Relaxed structures: BaPd2As2

Films of BaPd2As2 with (100) faces were cut to different thicknesses. Each has the bulk's composition, and bare surfaces. Indices refer to the conventional cell of the ordered crystal (I4/mmm). The in-plane lattice was held at the bulk's, and all atoms relaxed.

The (100) surface of BaPd2As2 (I4/mmm), 4.5 Å film, relaxed in PBE (VASP):
10
Lattice="4.5235 0 0 0 10.6379 0 0 0 15.2615" pbc="T T F"
Ba 2.262 5.319 6.441
As 2.262 1.356 6.452
As 2.262 9.282 6.452
Pd 0 2.364 6.859
Pd 0 8.274 6.859
Pd 2.262 2.955 8.402
Pd 2.262 7.683 8.402
Ba 0 0 8.821
As 0 3.963 8.81
As 0 6.675 8.81

The (100) surface of BaPd2As2 (I4/mmm), 6.8 Å film, relaxed in PBE (VASP):
15
Lattice="4.5235 0 0 0 10.6379 0 0 0 17.523" pbc="T T F"
As 2.262 1.37 6.428
As 2.262 9.268 6.428
Ba 2.262 5.319 6.505
Pd 0 2.441 6.764
Pd 0 8.197 6.764
Ba 0 0 8.762
Pd 2.262 2.674 8.762
As 0 3.907 8.762
As 0 6.731 8.762
Pd 2.262 7.964 8.762
Pd 0 2.441 10.759
Pd 0 8.197 10.759
Ba 2.262 5.319 11.018
As 2.262 1.37 11.095
As 2.262 9.268 11.095

The (100) surface of BaPd2As2 (I4/mmm), 9.0 Å film, relaxed in PBE (VASP):
20
Lattice="4.5235 0 0 0 10.6379 0 0 0 19.7845" pbc="T T F"
As 2.262 1.357 6.343
As 2.262 9.281 6.343
Ba 2.262 5.319 6.502
Pd 0 2.369 6.763
Pd 0 8.269 6.763
Pd 2.262 2.739 8.481
Pd 2.262 7.899 8.481
Ba 0 0 8.833
As 0 3.857 8.816
As 0 6.781 8.816
As 2.262 1.462 10.969
Ba 2.262 5.319 10.952
As 2.262 9.176 10.969
Pd 0 2.58 11.303
Pd 0 8.058 11.303
Pd 2.262 2.95 13.022
Pd 2.262 7.688 13.022
Ba 0 0 13.282
As 0 3.962 13.441
As 0 6.676 13.441
